Relaxed structures: CoPd12In3

One point defect at a time was put into CoPd12In3: Pd vacancy (site 3 of 5); Pd vacancy (site 5 of 5); In vacancy (site 1 of 2). The perfect cell has 32 atoms. Its lattice was held, and the atoms relaxed.

CoPd12In3 (P4/mmm), spin-polarized, relaxed in PBEsol:
{"group": "P4/mmm", "cell": {"a": 3.932, "c": 15.677}, "sites": [["Co", "1a", 0, 0, 0], ["In", "1b", 0, 0, 0.5], ["In", "2g", 0, 0, 0.245], ["Pd", "1c", 0.5, 0.5, 0], ["Pd", "1d", 0.5, 0.5, 0.5], ["Pd", "2h", 0.5, 0.5, 0.2425], ["Pd", "4i", 0, 0.5, 0.115], ["Pd", "4i", 0, 0.5, 0.3715]]}

A neutral Pd vacancy (site 3 of 5) in CoPd12In3 (P4/mmm), 32-atom cell, spin-polarized, relaxed in PBEsol:
{"group": "I4mm", "cell": {"a": 5.561, "c": 31.354}, "sites": [["Co", "4b", 0, 0.5, 0.0007], ["In", "4b", 0, 0.5, 0.1222], ["In", "4b", 0, 0.5, 0.2495], ["In", "4b", 0, 0.5, 0.3776], ["Pd", "2a", 0, 0, 0.0005], ["Pd", "2a", 0, 0, 0.2489], ["Pd", "2a", 0, 0, 0.3786], ["Pd", "2a", 0, 0, 0.5007], ["Pd", "2a", 0, 0, 0.621], ["Pd", "2a", 0, 0, 0.7496], ["Pd", "2a", 0, 0, 0.879], ["Pd", "8c", 0.2481, 0.2481, 0.0588], ["Pd", "8c", 0.249, 0.249, 0.1845], ["Pd", "8c", 0.2493, 0.2493, 0.4429], ["Pd", "8c", 0.2499, 0.2499, 0.3139]]}

A neutral Pd vacancy (site 5 of 5) in CoPd12In3 (P4/mmm), 32-atom cell, spin-polarized, relaxed in PBEsol:
31
Lattice="-3.9324 3.9324 0 -3.9324 -3.9324 0 0 -3.9324 15.6768" pbc="T T T"
Co -3.932 -3.934 0.013
Co -3.932 0.002 0.013
Pd -5.892 1.966 0.014
Pd -1.973 1.966 0.014
Pd -3.932 -1.966 1.823
Pd -5.899 0 1.839
Pd -1.966 0 1.839
Pd -3.932 1.966 1.827
Pd -5.894 -1.966 3.832
Pd -1.971 -1.966 3.832
In -3.932 -3.888 3.894
In -3.932 -0.045 3.894
Pd -5.899 0 5.825
Pd -1.966 0 5.825
Pd -3.932 1.966 5.824
In -3.932 -3.891 7.786
Pd -5.896 -1.966 7.808
Pd -1.969 -1.966 7.808
In -3.932 -0.041 7.786
Pd -3.932 -5.899 9.829
Pd -5.899 -3.932 9.817
Pd -1.966 -3.932 9.817
Pd -3.932 -1.966 9.825
In -3.932 -3.935 11.824
In -3.932 0.003 11.824
Pd -5.9 -1.966 11.859
Pd -1.965 -1.966 11.859
Pd -3.932 -5.899 13.886
Pd -5.899 -3.932 13.876
Pd -1.966 -3.932 13.876
Pd -3.932 -1.966 13.867

A neutral In vacancy (site 1 of 2) in CoPd12In3 (P4/mmm), 32-atom cell, spin-polarized, relaxed in PBEsol:
{"group": "I4/mmm", "cell": {"a": 5.561, "c": 31.354}, "sites": [["Co", "4e", 0, 0, 0.2499], ["In", "2b", 0, 0, 0.5], ["In", "4e", 0, 0, 0.1261], ["In", "4e", 0, 0, 0.3747], ["Pd", "4c", 0, 0.5, 0], ["Pd", "4d", 0, 0.5, 0.25], ["Pd", "8g", 0, 0.5, 0.1271], ["Pd", "16m", 0.2478, 0.2478, 0.062], ["Pd", "16m", 0.2498, 0.2498, 0.3083]]}
